Relaxed structures from a DFT study of interstitial H in HfO2 (P21/c)

They can include metastable forms and reference structures, such as a clean host or a free molecule. Learned potentials proposed many of the starting structures, and made any amorphous part.

A periodic cell (HHf24O48, charge +1), relaxed in r2SCAN:
73
Lattice="5.9776 -5.1817 -5.2301 5.9776 5.1817 -5.2301 3.3847 0 10.4407" pbc="T T T"
O 8.49 0.837 -7.011
Hf 10.22 -0.231 -6.748
Hf 7.35 -2.812 -6.306
Hf 7.325 2.357 -6.309
O 9.062 -1.751 -6.034
O 10.863 1.246 -5.346
O 6.262 -1.273 -5.102
O 11.359 -1.265 -5.106
O 6.239 3.912 -5.108
O 8.063 -3.468 -4.409
O 8.062 1.722 -4.419
Hf 9.787 -2.382 -4.125
Hf 9.797 2.779 -4.145
Hf 6.911 0.204 -3.691
Hf 12.005 0.203 -3.697
O 8.618 -0.875 -3.416
O 5.333 -3.89 -2.726
O 5.297 1.299 -2.724
O 10.435 1.325 -2.731
O 5.756 -1.367 -2.499
O 10.927 -1.351 -2.493
O 5.813 3.816 -2.496
O 7.633 -4.335 -1.797
O 2.497 0.831 -1.805
O 12.73 0.843 -1.778
O 7.625 0.851 -1.8
Hf 4.256 -0.199 -1.456
Hf 9.362 -0.222 -1.521
Hf 14.441 -0.242 -1.522
Hf 6.459 -2.824 -1.085
Hf 6.465 2.366 -1.079
O 3.083 -1.747 -0.861
O 8.169 -1.726 -0.812
O 8.183 3.435 -0.812
O 4.884 1.246 -0.095
O 10.016 1.251 -0.109
O 5.374 -1.257 0.128
O 10.489 -1.265 0.115
O 7.184 -3.456 0.818
O 7.191 1.72 0.818
O 12.309 1.774 0.856
Hf 8.892 -2.355 1.081
Hf 8.912 2.785 1.083
Hf 0.938 0.184 1.539
Hf 6.025 0.208 1.549
Hf 11.145 0.208 1.529
O 2.652 -0.884 1.799
O 7.746 -0.859 1.804
O 12.864 -0.872 1.788
O 7.758 4.312 1.81
O 9.521 -3.833 2.51
O 4.452 1.324 2.518
O 9.572 1.333 2.502
O 4.951 -1.352 2.739
O 10.069 -1.341 2.72
O 10.07 3.849 2.719
O 6.768 0.851 3.435
Hf 3.372 -0.233 3.699
Hf 8.502 -0.23 3.688
Hf 5.604 -2.804 4.149
Hf 5.591 2.357 4.147
O 7.343 -1.752 4.411
O 7.307 3.433 4.427
O 9.139 -3.938 5.114
O 9.127 1.23 5.119
O 3.998 1.258 5.131
O 4.503 -1.246 5.346
O 6.345 1.658 6.045
Hf 8.127 -2.475 6.273
Hf 8.058 2.806 6.315
H 7.315 0.096 6.453
Hf 5.002 0.244 6.755
O 6.951 -0.722 6.891

A periodic cell (HHf24O48, charge -1), relaxed in r2SCAN:
73
Lattice="5.9776 -5.1817 -5.2301 5.9776 5.1817 -5.2301 3.3847 0 10.4407" pbc="T T T"
O 8.417 0.85 -7.025
Hf 10.181 -0.209 -6.752
Hf 7.317 -2.813 -6.354
Hf 7.29 2.386 -6.326
O 8.998 -1.714 -6.044
O 10.839 1.267 -5.357
O 11.337 -1.253 -5.136
O 6.248 -1.239 -5.125
O 6.203 3.974 -5.124
O 8.252 -3.658 -4.63
O 8.037 1.735 -4.436
Hf 9.772 -2.384 -4.195
Hf 9.764 2.824 -4.159
Hf 4.721 -2.386 -4.114
Hf 6.882 -4.831 -3.665
Hf 6.867 0.231 -3.722
Hf 11.993 0.245 -3.749
O 8.576 -0.897 -3.456
H 6.809 -2.874 -3.261
O 10.416 1.334 -2.758
O 5.307 1.375 -2.765
O 5.055 -3.92 -2.695
O 10.907 -1.328 -2.529
O 5.708 -1.221 -2.473
O 5.777 3.865 -2.511
O 2.51 0.923 -1.927
O 12.747 0.892 -1.858
O 7.626 0.872 -1.842
O 7.57 -4.414 -1.74
Hf 9.343 -0.219 -1.567
Hf 14.459 -0.205 -1.563
Hf 4.174 -0.188 -1.527
Hf 6.432 -2.795 -1.222
Hf 6.448 2.386 -1.137
O 8.156 -1.732 -0.875
O 3.018 -1.7 -0.813
O 8.182 3.429 -0.833
O 4.917 1.271 -0.165
O 9.992 1.251 -0.15
O 10.458 -1.256 0.079
O 5.337 -1.245 0.099
O 7.176 -3.446 0.75
O 7.19 1.723 0.778
O 12.31 1.71 0.774
Hf 8.883 -2.381 1.036
Hf 8.898 2.808 1.059
Hf 6.012 0.218 1.485
Hf 11.12 0.222 1.5
O 2.608 -0.872 1.813
O 7.724 -0.871 1.77
O 12.791 -0.906 1.793
O 7.727 4.317 1.771
O 9.541 -3.851 2.444
O 4.441 1.332 2.46
O 9.533 1.341 2.458
O 4.944 -1.342 2.71
O 10.022 -1.341 2.693
O 10.036 3.852 2.698
O 6.755 0.872 3.38
Hf 3.359 -0.239 3.673
Hf 8.471 -0.22 3.673
Hf 5.602 -2.808 4.132
Hf 5.582 2.378 4.098
O 7.314 -1.716 4.412
O 7.288 3.487 4.38
O 9.138 -3.883 5.081
O 4.009 1.258 5.063
O 9.11 1.268 5.073
O 4.497 -1.261 5.309
O 6.334 1.72 5.96
Hf 8.046 2.848 6.285
Hf 5.164 0.223 6.689
O 6.846 -0.887 7

A periodic cell (HHf24O48, atomic moments summing to 0.7 μB), relaxed in r2SCAN:
73
Lattice="5.9776 -5.1817 -5.2301 5.9776 5.1817 -5.2301 3.3847 0 10.4407" pbc="T T T"
O 8.477 0.862 -7.017
Hf 10.209 -0.224 -6.756
Hf 7.309 -2.809 -6.308
Hf 7.268 2.355 -6.305
O 9.042 -1.735 -6.045
O 10.847 1.258 -5.355
O 6.239 -1.263 -5.111
O 11.349 -1.254 -5.116
O 6.227 3.915 -5.108
O 8.062 -3.461 -4.42
O 8.052 1.721 -4.424
Hf 9.778 -2.378 -4.147
Hf 9.777 2.792 -4.135
Hf 6.884 0.203 -3.704
Hf 11.998 0.211 -3.705
O 8.616 -0.865 -3.433
O 5.362 -3.888 -2.735
O 5.314 1.333 -2.725
O 10.425 1.33 -2.735
O 5.86 -1.319 -2.503
O 10.918 -1.34 -2.502
O 5.802 3.833 -2.497
H 3.793 -2.446 -2.119
O 7.642 -4.318 -1.807
O 2.506 0.861 -1.798
O 7.63 0.869 -1.809
O 12.731 0.857 -1.805
Hf 4.241 -0.206 -1.552
Hf 9.343 -0.218 -1.532
Hf 14.458 -0.214 -1.538
Hf 6.456 -2.814 -1.097
Hf 6.457 2.37 -1.091
O 2.998 -1.688 -0.789
O 8.17 -1.726 -0.813
O 8.176 3.454 -0.81
O 4.884 1.247 -0.127
O 9.99 1.254 -0.12
O 5.345 -1.264 0.1
O 10.477 -1.252 0.108
O 7.183 -3.459 0.802
O 7.188 1.722 0.811
O 12.287 1.734 0.818
Hf 8.908 -2.375 1.078
Hf 8.911 2.807 1.081
Hf 0.923 0.203 1.52
Hf 6.015 0.209 1.52
Hf 11.122 0.212 1.522
O 2.634 -0.882 1.811
O 7.731 -0.876 1.803
O 12.855 -0.852 1.789
O 7.739 4.316 1.797
O 9.554 -3.843 2.49
O 4.449 1.329 2.488
O 9.549 1.331 2.494
O 4.944 -1.345 2.725
O 10.047 -1.336 2.719
O 10.053 3.842 2.717
O 6.748 0.854 3.424
Hf 3.372 -0.22 3.7
Hf 8.465 -0.237 3.703
Hf 5.589 -2.81 4.141
Hf 5.59 2.376 4.133
O 7.309 -1.746 4.415
O 7.314 3.449 4.404
O 9.132 -3.935 5.104
O 9.11 1.246 5.107
O 4.014 1.255 5.106
O 4.508 -1.254 5.339
O 6.301 1.764 6.04
Hf 8.032 -2.386 6.346
Hf 8.038 2.809 6.311
Hf 5.15 0.228 6.741
O 6.923 -0.758 6.948

A periodic cell (HHf24O48, charge +1), relaxed in r2SCAN:
73
Lattice="5.9776 -5.1817 -5.2301 5.9776 5.1817 -5.2301 3.3847 0 10.4407" pbc="T T T"
O 8.501 0.854 -7.036
Hf 10.218 -0.23 -6.758
Hf 7.325 -2.815 -6.308
Hf 7.325 2.36 -6.322
O 9.045 -1.738 -6.038
O 10.84 1.272 -5.351
O 6.242 -1.261 -5.107
O 11.352 -1.236 -5.114
O 6.239 3.925 -5.116
O 8.059 -3.461 -4.418
O 8.052 1.725 -4.427
Hf 9.758 2.833 -4.156
Hf 9.779 -2.389 -4.15
Hf 6.893 0.208 -3.704
Hf 11.891 0.298 -3.734
O 8.62 -0.871 -3.422
O 5.317 -3.853 -2.726
O 5.325 1.322 -2.734
O 10.405 1.348 -2.74
O 5.809 -1.341 -2.5
O 10.944 -1.343 -2.511
O 5.819 3.834 -2.496
O 12.755 0.863 -1.859
O 7.63 -4.32 -1.808
O 2.509 0.858 -1.804
O 7.632 0.856 -1.792
Hf 4.244 -0.216 -1.527
Hf 9.339 -0.248 -1.535
Hf 14.476 -0.209 -1.486
Hf 6.453 -2.812 -1.1
Hf 6.471 2.377 -1.091
O 3.047 -1.715 -0.812
O 8.176 -1.744 -0.81
O 8.206 3.444 -0.807
O 10.017 1.239 -0.139
O 4.907 1.262 -0.116
O 5.37 -1.256 0.108
O 10.481 -1.275 0.109
O 7.201 -3.504 0.794
O 12.314 1.705 0.781
O 7.205 1.765 0.843
Hf 9.047 2.71 1.01
Hf 8.913 -2.392 1.086
Hf 0.91 0.215 1.538
Hf 6.027 0.209 1.527
Hf 11.17 0.176 1.516
O 2.627 -0.862 1.808
O 7.744 -0.877 1.792
O 12.876 -0.889 1.796
O 7.61 4.159 1.816
H 7.016 3.386 1.952
O 9.535 -3.892 2.486
O 4.455 1.33 2.499
O 9.594 1.297 2.469
O 10.058 -1.367 2.715
O 4.951 -1.334 2.716
O 9.989 3.83 2.685
O 6.772 0.867 3.415
Hf 3.377 -0.217 3.69
Hf 8.492 -0.224 3.685
Hf 5.632 -2.808 4.113
Hf 5.579 2.353 4.161
O 7.33 -1.735 4.405
O 7.304 3.458 4.407
O 9.131 -3.935 5.109
O 4.019 1.236 5.118
O 9.137 1.253 5.084
O 4.546 -1.27 5.326
O 6.335 1.713 6.033
Hf 8.054 -2.377 6.31
Hf 8.067 2.785 6.297
Hf 5.167 0.208 6.752
O 6.873 -0.885 7.031

A periodic cell (HHf24O48, charge +1), relaxed in r2SCAN:
73
Lattice="5.9776 -5.1817 -5.2301 5.9776 5.1817 -5.2301 3.3847 0 10.4407" pbc="T T T"
O 8.483 0.869 -7.048
Hf 10.192 -0.216 -6.771
Hf 7.289 -2.799 -6.312
Hf 7.301 2.36 -6.329
O 9.022 -1.727 -6.051
O 10.819 1.259 -5.345
O 6.219 -1.268 -5.102
O 11.342 -1.244 -5.14
O 6.222 3.914 -5.131
O 8.051 -3.465 -4.406
O 8.028 1.72 -4.425
Hf 9.786 -2.357 -4.185
Hf 9.727 2.795 -4.134
Hf 6.863 0.211 -3.704
Hf 11.979 0.207 -3.708
O 8.584 -0.882 -3.43
O 5.362 -3.846 -2.706
O 10.407 1.324 -2.735
O 5.297 1.351 -2.731
O 5.767 -1.312 -2.486
O 10.902 -1.343 -2.519
O 5.821 3.876 -2.508
H 8.322 -3.479 -2.212
O 7.739 -4.179 -1.85
O 2.481 0.872 -1.805
O 7.617 0.874 -1.816
O 12.73 0.852 -1.827
Hf 14.444 -0.228 -1.559
Hf 4.189 -0.193 -1.531
Hf 9.329 -0.222 -1.542
Hf 6.444 2.378 -1.104
Hf 6.33 -2.719 -1.027
O 3.04 -1.721 -0.8
O 8.138 -1.745 -0.836
O 8.153 3.495 -0.81
O 9.986 1.244 -0.125
O 4.876 1.263 -0.125
O 5.34 -1.251 0.123
O 10.453 -1.275 0.099
O 7.16 -3.466 0.783
O 7.181 1.728 0.791
O 12.308 1.702 0.795
Hf 8.888 -2.387 1.074
Hf 8.903 2.797 1.084
Hf 0.869 0.182 1.463
Hf 6.017 0.233 1.52
Hf 11.113 0.202 1.51
O 2.603 -0.876 1.838
O 7.72 -0.873 1.784
O 12.849 -0.871 1.786
O 7.726 4.306 1.79
O 9.539 -3.847 2.481
O 4.403 1.334 2.493
O 9.546 1.326 2.483
O 4.948 -1.357 2.727
O 10.031 -1.337 2.719
O 10.038 3.838 2.708
O 6.731 0.858 3.406
Hf 3.464 -0.307 3.723
Hf 8.46 -0.223 3.689
Hf 5.598 -2.844 4.139
Hf 5.573 2.376 4.133
O 7.304 -1.739 4.413
O 7.294 3.447 4.4
O 9.12 -3.943 5.099
O 4.005 1.223 5.1
O 9.112 1.246 5.091
O 4.515 -1.285 5.336
O 6.309 1.724 6.023
Hf 8.032 -2.374 6.308
Hf 8.026 2.797 6.29
Hf 5.137 0.216 6.744
O 6.855 -0.867 7.022

A periodic cell (HHf48O96, charge +1), relaxed in r2SCAN:
145
Lattice="-4.249 10.3634 -5.2171 -4.249 -10.3634 -5.2171 -6.8419 0 10.4537" pbc="T T T"
Hf -7.582 0.196 -8.905
O -8.682 -1.347 -7.703
O -6.858 -4.321 -7.017
O -6.857 0.863 -7.013
Hf -10.255 -0.219 -6.74
Hf -8.032 -2.814 -6.298
Hf -8.035 2.37 -6.301
O -6.323 -1.726 -6.009
O -6.326 3.46 -6.021
O -4.49 -9.105 -5.33
O -4.508 -3.944 -5.325
O -9.605 1.258 -5.334
O -4.494 1.252 -5.327
O -4.496 6.436 -5.328
O -9.12 -1.259 -5.094
O -7.281 -3.515 -4.404
O -7.301 1.724 -4.407
O -7.296 6.91 -4.401
Hf -5.506 -7.639 -4.169
Hf -5.575 -2.356 -4.126
Hf -10.719 -2.339 -4.127
Hf -5.579 2.803 -4.128
Hf -5.573 7.988 -4.126
H -6.321 -5.104 -4.015
Hf -3.341 -4.967 -3.69
Hf -8.632 -4.918 -3.687
Hf -8.471 0.217 -3.685
Hf -3.355 0.218 -3.686
Hf -8.465 5.403 -3.672
Hf -3.358 5.396 -3.692
O -6.685 -5.897 -3.557
O -6.754 -0.873 -3.406
O -11.869 -0.845 -3.405
O -6.75 4.314 -3.405
O -4.908 -9.052 -2.733
O -4.95 -3.863 -2.723
O -10.084 -3.82 -2.706
O -10.039 1.339 -2.72
O -4.922 1.334 -2.717
O -4.925 6.513 -2.709
O -4.505 -6.531 -2.498
O -9.557 -1.33 -2.481
O -4.442 -1.343 -2.488
O -9.551 3.848 -2.483
O -4.439 3.842 -2.483
O -7.748 -4.329 -1.813
O -2.63 -4.322 -1.798
O -12.839 0.871 -1.793
O -7.727 0.867 -1.792
O -2.618 0.865 -1.78
O -7.728 6.051 -1.788
Hf -5.994 -5.361 -1.457
Hf -11.122 -0.214 -1.506
Hf -6.007 -0.213 -1.514
Hf -6.016 4.96 -1.523
Hf -8.896 -2.8 -1.065
Hf -3.78 -2.798 -1.074
Hf -8.905 2.374 -1.076
Hf -3.781 2.385 -1.079
Hf -8.91 7.56 -1.072
O -7.164 -6.904 -0.86
O -12.295 -1.723 -0.791
O -7.176 -1.724 -0.796
O -2.064 -1.73 -0.805
O -2.043 3.443 -0.813
O -7.182 3.452 -0.8
O -7.19 8.649 -0.803
O -10.466 -3.928 -0.099
O -5.357 -3.92 -0.103
O -10.472 1.255 -0.101
O -5.338 1.263 -0.104
O -10.474 6.437 -0.102
O -5.381 6.453 -0.092
O -9.986 -6.442 0.121
O -4.875 -6.424 0.125
O -9.984 -1.26 0.133
O -4.87 -1.249 0.128
O -9.984 3.925 0.131
O -4.879 3.947 0.126
O -8.159 -8.628 0.807
O -13.275 -3.461 0.826
O -8.152 -3.458 0.816
O -13.274 1.719 0.822
O -8.162 1.721 0.818
O -8.171 6.916 0.823
O -3.047 1.786 0.856
Hf -6.436 -7.56 1.086
Hf -11.551 -2.383 1.101
Hf -6.442 -2.362 1.102
Hf -11.552 2.804 1.102
Hf -6.452 2.8 1.09
Hf -9.325 -4.969 1.53
Hf -9.338 0.214 1.541
Hf -4.217 0.224 1.541
Hf -9.336 5.399 1.538
O -7.602 -6.048 1.794
O -12.72 -0.879 1.831
O -7.615 -0.863 1.817
O -2.493 -0.853 1.796
O -12.734 4.306 1.825
O -7.604 4.321 1.815
O -10.897 -3.854 2.508
O -5.788 -3.839 2.505
O -10.906 1.33 2.512
O -5.789 1.346 2.508
O -10.908 6.513 2.511
O -10.407 -6.521 2.729
O -10.415 -1.341 2.746
O -5.305 -1.323 2.736
O -10.421 3.846 2.743
O -5.292 3.869 2.724
O -10.418 9.029 2.739
O -8.592 -4.32 3.427
O -8.597 0.868 3.433
O -3.48 0.863 3.43
O -8.603 6.042 3.439
Hf -11.973 -5.405 3.687
Hf -6.868 -5.396 3.702
Hf -11.979 -0.219 3.719
Hf -6.88 -0.215 3.711
Hf -11.986 4.963 3.718
Hf -6.894 4.961 3.724
Hf -9.745 -7.986 4.138
Hf -9.765 -2.814 4.15
Hf -4.653 2.375 4.137
Hf -9.773 2.371 4.152
Hf -9.768 7.556 4.152
O -8.038 -6.906 4.421
O -8.05 -1.729 4.426
O -8.051 3.451 4.427
O -6.221 1.258 5.113
O -5.742 -1.254 5.348
O -10.836 -6.445 5.352
O -10.852 -1.262 5.359
O -10.856 3.923 5.356
O -10.849 9.107 5.352
O -9.031 -3.463 6.043
O -9.027 1.72 6.047
Hf -7.305 -2.378 6.318
Hf -7.306 2.8 6.316
Hf -5.092 0.224 6.75
O -8.482 -0.872 7.042
O -8.476 4.314 7.027
O -6.654 1.334 7.729
Hf -7.738 -0.225 8.923

A periodic cell (HHf48O96, charge -1), relaxed in r2SCAN:
145
Lattice="-4.249 10.3634 -5.2171 -4.249 -10.3634 -5.2171 -6.8419 0 10.4537" pbc="T T T"
Hf -7.596 0.358 -8.84
H -7.629 2.289 -8.404
O -8.717 -1.344 -7.692
O -6.875 -4.323 -7.014
O -6.919 0.743 -6.905
Hf -10.287 -0.228 -6.709
Hf -8.049 2.375 -6.411
Hf -8.046 -2.806 -6.302
O -6.326 3.444 -6.056
O -6.305 -1.767 -6.017
O -4.474 -9.065 -5.316
O -4.5 -3.931 -5.324
O -9.62 1.26 -5.315
O -4.496 1.252 -5.334
O -4.501 6.443 -5.335
O -9.135 -1.263 -5.082
O -7.311 -3.456 -4.398
O -7.308 1.736 -4.43
O -7.293 6.897 -4.417
Hf -5.524 -7.57 -4.08
Hf -10.706 -2.381 -4.12
Hf -5.59 -2.374 -4.119
Hf -5.602 2.798 -4.144
Hf -5.572 8.017 -4.121
Hf -8.475 -4.967 -3.687
Hf -3.371 -4.962 -3.686
Hf -8.473 0.239 -3.708
Hf -3.363 0.221 -3.683
Hf -8.473 5.4 -3.699
Hf -3.371 5.397 -3.689
O -6.778 -6.055 -3.408
O -11.877 -0.879 -3.407
O -6.756 -0.861 -3.414
O -6.755 4.314 -3.419
O -5.175 -9.111 -2.662
O -10.063 -3.844 -2.714
O -4.935 -3.818 -2.712
O -10.041 1.339 -2.723
O -4.928 1.34 -2.725
O -4.933 6.514 -2.725
O -4.529 -6.414 -2.453
O -9.573 -1.323 -2.473
O -4.443 -1.319 -2.48
O -4.446 3.847 -2.486
O -9.56 3.85 -2.488
O -12.819 0.902 -1.878
O -7.761 -4.292 -1.798
O -2.613 -4.305 -1.807
O -7.722 0.884 -1.812
O -2.609 0.882 -1.797
O -7.74 6.043 -1.8
Hf -6.053 -5.379 -1.5
Hf -11.138 -0.206 -1.513
Hf -6.014 -0.209 -1.52
Hf -6.011 4.966 -1.524
Hf -8.927 -2.794 -1.072
Hf -3.79 -2.802 -1.075
Hf -8.895 2.378 -1.089
Hf -3.778 2.382 -1.063
Hf -8.917 7.547 -1.077
O -7.21 -6.901 -0.801
O -12.319 -1.698 -0.778
O -7.203 -1.707 -0.796
O -2.081 -1.705 -0.798
O -7.186 3.469 -0.796
O -2.06 3.46 -0.776
O -7.214 8.611 -0.781
O -10.486 -3.919 -0.101
O -5.37 -3.91 -0.107
O -10.426 1.259 -0.126
O -5.363 1.264 -0.113
O -10.487 6.435 -0.105
O -5.367 6.436 -0.114
O -10.005 -6.432 0.13
O -4.891 -6.429 0.119
O -10.006 -1.252 0.14
O -4.888 -1.25 0.124
O -9.986 3.925 0.124
O -4.879 3.929 0.122
O -13.066 1.534 0.63
O -8.169 -8.639 0.797
O -13.286 -3.458 0.829
O -8.17 -3.457 0.814
O -8.155 1.724 0.814
O -3.045 1.721 0.819
O -8.177 6.891 0.82
Hf -6.438 -7.557 1.078
Hf -11.582 -2.355 1.116
Hf -6.452 -2.369 1.091
Hf -11.55 2.8 1.071
Hf -6.446 2.815 1.094
Hf -9.346 -4.96 1.537
Hf -9.341 0.224 1.534
Hf -4.224 0.224 1.535
Hf -9.348 5.4 1.542
O -7.626 -6.048 1.807
O -7.633 -0.868 1.815
O -2.554 -0.91 1.83
O -12.745 4.287 1.812
O -7.633 4.312 1.821
O -12.746 -0.873 1.859
O -5.799 -3.85 2.494
O -10.915 -3.844 2.512
O -10.911 1.335 2.507
O -5.814 1.339 2.495
O -10.916 6.521 2.507
O -10.426 -6.515 2.738
O -10.414 -1.338 2.748
O -5.334 -1.344 2.733
O -10.422 3.851 2.742
O -5.325 3.852 2.737
O -10.425 9.036 2.745
O -8.597 -4.302 3.42
O -8.6 0.875 3.427
O -8.608 6.064 3.435
O -3.55 0.826 3.452
Hf -11.995 -5.406 3.725
Hf -6.878 -5.394 3.693
Hf -11.993 -0.244 3.727
Hf -6.885 -0.219 3.702
Hf -11.995 4.96 3.706
Hf -6.891 4.973 3.708
Hf -9.746 -8.003 4.133
Hf -9.782 2.374 4.148
Hf -4.669 2.371 4.137
Hf -9.777 -2.812 4.153
Hf -9.785 7.573 4.164
O -8.057 -6.877 4.419
O -8.065 -1.716 4.432
O -8.065 3.466 4.432
O -6.241 1.259 5.112
O -5.754 -1.262 5.342
O -10.867 3.928 5.35
O -10.827 -6.432 5.359
O -10.853 -1.259 5.364
O -10.869 9.15 5.365
O -9.03 -3.462 6.041
O -9.031 1.722 6.04
Hf -7.319 -2.369 6.321
Hf -7.317 2.813 6.321
Hf -5.09 0.22 6.731
O -8.494 4.307 7.047
O -8.486 -0.868 7.052
O -6.659 1.333 7.726
Hf -7.733 -0.207 8.95

A periodic cell (HHf48O96, atomic moments summing to 0.7 μB), relaxed in r2SCAN:
145
Lattice="-4.249 10.3634 -5.2171 -4.249 -10.3634 -5.2171 -6.8419 0 10.4537" pbc="T T T"
Hf -7.587 0.208 -8.917
O -9.12 1.295 -7.945
O -8.688 -1.345 -7.709
O -6.867 -4.317 -7.01
O -6.842 0.868 -7.015
Hf -10.254 -0.222 -6.738
Hf -8.034 -2.803 -6.301
Hf -8.027 2.372 -6.306
O -6.312 -1.722 -6.026
O -6.313 3.46 -6.023
O -4.491 -9.109 -5.33
O -4.493 -3.925 -5.331
O -9.617 1.266 -5.337
O -4.489 1.257 -5.332
O -4.49 6.438 -5.334
O -9.124 -1.245 -5.099
O -7.314 -3.42 -4.401
O -7.3 1.727 -4.409
O -7.297 6.905 -4.406
Hf -5.589 -7.561 -4.094
Hf -10.691 -2.37 -4.125
Hf -5.577 -2.369 -4.131
Hf -5.575 2.808 -4.13
Hf -5.574 7.988 -4.13
Hf -3.353 -4.969 -3.696
Hf -8.472 -4.948 -3.697
Hf -8.468 0.22 -3.688
Hf -3.355 0.217 -3.689
Hf -8.472 5.396 -3.693
Hf -3.356 5.399 -3.69
O -6.705 -5.939 -3.479
O -11.864 -0.867 -3.403
O -6.747 -0.857 -3.412
O -6.754 4.313 -3.414
O -10.041 -3.84 -2.715
O -4.919 -3.839 -2.718
O -10.04 1.337 -2.718
O -4.924 1.337 -2.72
O -4.926 6.512 -2.723
O -4.397 -6.499 -2.49
O -9.552 -1.331 -2.485
O -4.44 -1.33 -2.487
O -9.553 3.844 -2.487
O -4.443 3.848 -2.489
H -6.484 -7.664 -2.139
O -7.726 -4.308 -1.798
O -2.607 -4.308 -1.802
O -12.842 0.867 -1.785
O -7.728 0.87 -1.795
O -2.616 0.865 -1.795
O -7.731 6.047 -1.799
Hf -5.999 -5.382 -1.541
Hf -11.123 -0.218 -1.51
Hf -6.008 -0.213 -1.518
Hf -6.01 4.967 -1.521
Hf -8.901 -2.806 -1.076
Hf -3.782 -2.804 -1.084
Hf -8.9 2.374 -1.073
Hf -3.784 2.378 -1.078
Hf -8.901 7.554 -1.076
O -7.241 -6.861 -0.778
O -12.293 -1.725 -0.791
O -7.182 -1.722 -0.801
O -2.066 -1.72 -0.801
O -2.067 3.448 -0.801
O -7.182 3.46 -0.798
O -7.181 8.638 -0.803
O -10.467 -3.929 -0.104
O -5.354 -3.928 -0.122
O -10.466 1.255 -0.105
O -5.358 1.257 -0.106
O -10.468 6.437 -0.105
O -5.359 6.443 -0.114
O -9.993 -6.443 0.133
O -4.894 -6.44 0.109
O -9.983 -1.257 0.129
O -4.872 -1.256 0.123
O -9.982 3.926 0.128
O -4.872 3.933 0.122
O -8.164 -8.642 0.815
O -13.271 -3.461 0.825
O -8.159 -3.461 0.816
O -13.265 1.722 0.823
O -8.157 1.723 0.817
O -3.061 1.729 0.823
O -8.158 6.904 0.816
Hf -6.442 -7.559 1.102
Hf -11.548 -2.38 1.101
Hf -6.442 -2.376 1.09
Hf -11.55 2.809 1.099
Hf -6.439 2.811 1.092
Hf -9.335 -4.968 1.54
Hf -9.332 0.217 1.536
Hf -4.226 0.213 1.533
Hf -9.332 5.399 1.537
O -7.617 -6.054 1.816
O -12.714 -0.875 1.822
O -7.614 -0.87 1.812
O -2.501 -0.865 1.806
O -12.717 4.319 1.816
O -7.612 4.315 1.813
O -10.902 -3.851 2.509
O -5.789 -3.85 2.495
O -10.897 1.335 2.507
O -5.798 1.333 2.507
O -10.897 6.518 2.508
O -10.421 -6.516 2.745
O -10.408 -1.339 2.741
O -5.306 -1.338 2.734
O -10.413 3.847 2.742
O -5.299 3.844 2.732
O -10.416 9.03 2.742
O -8.591 -4.316 3.429
O -8.592 0.864 3.432
O -3.494 0.859 3.437
O -8.59 6.048 3.43
Hf -11.99 -5.406 3.726
Hf -6.873 -5.4 3.706
Hf -11.976 -0.218 3.713
Hf -6.879 -0.226 3.706
Hf -11.984 4.967 3.711
Hf -6.872 4.965 3.704
Hf -9.767 -2.812 4.15
Hf -9.764 2.375 4.149
Hf -4.694 2.358 4.15
Hf -9.764 7.555 4.15
Hf -9.77 -7.986 4.155
O -8.045 -6.905 4.426
O -8.046 -1.727 4.425
O -8.045 3.458 4.426
O -6.234 1.251 5.119
O -5.736 -1.257 5.348
O -10.847 -6.439 5.355
O -10.846 -1.256 5.355
O -10.848 3.926 5.354
O -10.846 9.102 5.352
O -9.021 -3.458 6.041
O -9.027 1.725 6.046
Hf -7.305 -2.374 6.319
Hf -7.312 2.81 6.326
Hf -5.086 0.215 6.761
O -8.477 -0.866 7.039
O -8.483 4.312 7.045
O -6.655 1.336 7.729
Hf -7.735 -0.213 8.933

A periodic cell (HHf24O48, charge +1), relaxed in r2SCAN:
73
Lattice="5.9776 -5.1817 -5.2301 5.9776 5.1817 -5.2301 3.3847 0 10.4407" pbc="T T T"
O 8.487 0.926 -7.059
Hf 10.191 -0.199 -6.759
Hf 7.308 -2.798 -6.322
O 9.015 -1.696 -6.043
O 10.815 1.297 -5.354
O 6.224 -1.25 -5.128
O 11.338 -1.228 -5.132
O 6.252 3.939 -5.126
O 8.056 1.729 -4.47
O 8.049 -3.457 -4.436
Hf 9.771 -2.363 -4.16
Hf 9.799 2.775 -4.095
Hf 6.847 -4.932 -3.68
Hf 6.908 0.22 -3.731
Hf 11.997 0.215 -3.713
O 8.603 -0.861 -3.433
O 5.318 1.353 -2.757
O 5.292 -3.82 -2.725
O 10.417 1.331 -2.731
O 5.813 -1.315 -2.517
O 10.907 -1.332 -2.513
O 5.78 3.87 -2.508
O 7.614 -4.299 -1.817
O 2.528 0.881 -1.811
O 7.62 0.887 -1.835
O 12.731 0.875 -1.826
Hf 14.449 -0.199 -1.556
Hf 4.317 -0.114 -1.604
Hf 9.333 -0.216 -1.535
Hf 6.443 -2.792 -1.093
Hf 6.469 2.411 -1.104
O 8.151 -1.707 -0.814
O 2.917 -1.571 -0.772
O 8.177 3.479 -0.834
H 2.372 -0.923 -0.277
O 4.889 1.293 -0.148
O 9.981 1.262 -0.131
O 10.473 -1.252 0.095
O 5.296 -1.243 0.074
O 7.169 -3.447 0.79
O 7.186 1.737 0.782
O 12.295 1.726 0.783
Hf 8.904 -2.374 1.066
Hf 8.904 2.821 1.058
Hf 6.011 0.231 1.497
Hf 11.117 0.219 1.492
O 2.607 -0.859 1.757
O 7.708 -0.879 1.785
O 12.834 -0.855 1.79
O 7.731 4.323 1.785
O 9.564 -3.854 2.476
O 4.439 1.336 2.465
O 9.528 1.32 2.469
O 4.918 -1.34 2.709
O 10.032 -1.333 2.704
O 10.034 3.828 2.705
O 6.742 0.871 3.388
Hf 3.366 -0.191 3.676
Hf 8.444 -0.237 3.668
Hf 5.576 -2.808 4.136
Hf 10.581 2.301 4.083
Hf 5.582 2.38 4.117
O 7.285 -1.72 4.408
O 7.31 3.465 4.403
O 9.117 -3.918 5.097
O 4.01 1.268 5.087
O 9.096 1.251 5.078
O 4.501 -1.242 5.324
O 6.325 1.726 6.014
Hf 8.039 -2.365 6.287
Hf 8.025 2.837 6.288
Hf 5.152 0.221 6.733
O 6.869 -0.873 7.036
